Relaxed structures: Ti6ZnSn

One point defect at a time was put into Ti6ZnSn: Zn vacancy; Sn vacancy; H interstitial. The perfect cell has 32 atoms. Its lattice was held, and the atoms relaxed.

Ti6ZnSn (Pm-3), relaxed in PBEsol (GPAW):
{"group": "Pm-3", "cell": {"a": 5.086}, "sites": [["Sn", "1b", 0.5, 0.5, 0.5], ["Ti", "6g", 0, 0.2437, 0.5], ["Zn", "1a", 0, 0, 0]]}

A neutral Zn vacancy in Ti6ZnSn (Pm-3), 32-atom cell, relaxed in r2SCAN (VASP):
{"group": "Im-3", "cell": {"a": 10.29}, "sites": [["Sn", "8c", 0.25, 0.25, 0.25], ["Ti", "24g", 0, 0.1218, 0.2518], ["Ti", "24g", 0, 0.3769, 0.2516], ["Zn", "6b", 0, 0, 0.5]]}

A neutral Zn vacancy in Ti6ZnSn (Pm-3), 32-atom cell, relaxed in PBEsol (GPAW):
{"group": "Im-3", "cell": {"a": 10.172}, "sites": [["Sn", "8c", 0.25, 0.25, 0.25], ["Ti", "24g", 0, 0.1218, 0.2507], ["Ti", "24g", 0, 0.3773, 0.2515], ["Zn", "6b", 0, 0, 0.5]]}

A neutral Sn vacancy in Ti6ZnSn (Pm-3), 32-atom cell, relaxed in r2SCAN (VASP):
{"group": "Im-3", "cell": {"a": 10.29}, "sites": [["Sn", "6b", 0, 0, 0.5], ["Ti", "24g", 0, 0.247, 0.1257], ["Ti", "24g", 0, 0.2511, 0.3705], ["Zn", "8c", 0.25, 0.25, 0.25]]}

A neutral Sn vacancy in Ti6ZnSn (Pm-3), 32-atom cell, relaxed in PBEsol (GPAW):
{"group": "Im-3", "cell": {"a": 10.172}, "sites": [["Sn", "6b", 0, 0, 0.5], ["Ti", "24g", 0, 0.2458, 0.1256], ["Ti", "24g", 0, 0.2512, 0.3704], ["Zn", "8c", 0.25, 0.25, 0.25]]}

A neutral H interstitial in Ti6ZnSn (Pm-3), 32-atom cell, relaxed in r2SCAN (VASP):
{"group": "Imm2", "cell": {"a": 10.29, "b": 10.29, "c": 10.29}, "sites": [["H", "2a", 0, 0, 0.3806], ["Sn", "4c", 0.2493, 0.5, 0.7579], ["Sn", "4c", 0.2493, 0.5, 0.2585], ["Ti", "4c", 0.12, 0.5, 0.0078], ["Ti", "4c", 0.1219, 0, 0.0077], ["Ti", "4c", 0.1223, 0.5, 0.5083], ["Ti", "4c", 0.1265, 0, 0.5113], ["Ti", "4d", 0, 0.1277, 0.7568], ["Ti", "4d", 0, 0.1304, 0.252], ["Ti", "4d", 0, 0.3717, 0.7565], ["Ti", "4d", 0, 0.373, 0.2583], ["Ti", "8e", 0.249, 0.2496, 0.886], ["Ti", "8e", 0.2492, 0.2504, 0.1299], ["Zn", "4d", 0, 0.2501, 0.5071], ["Zn", "4d", 0, 0.2508, 0.0068]]}

A neutral H interstitial in Ti6ZnSn (Pm-3), 32-atom cell, relaxed in PBEsol (GPAW):
{"group": "Imm2", "cell": {"a": 10.172, "b": 10.172, "c": 10.172}, "sites": [["H", "2a", 0, 0, 0.3794], ["Sn", "4c", 0.2496, 0.5, 0.2588], ["Sn", "4c", 0.2498, 0.5, 0.7581], ["Ti", "4c", 0.1201, 0.5, 0.0077], ["Ti", "4c", 0.1216, 0, 0.0078], ["Ti", "4c", 0.1224, 0.5, 0.5085], ["Ti", "4c", 0.1263, 0, 0.5117], ["Ti", "4d", 0, 0.128, 0.7565], ["Ti", "4d", 0, 0.1318, 0.2516], ["Ti", "4d", 0, 0.3716, 0.7566], ["Ti", "4d", 0, 0.3735, 0.2583], ["Ti", "8e", 0.2491, 0.2505, 0.1298], ["Ti", "8e", 0.2492, 0.2497, 0.8862], ["Zn", "4d", 0, 0.25, 0.5068], ["Zn", "4d", 0, 0.2508, 0.0067]]}
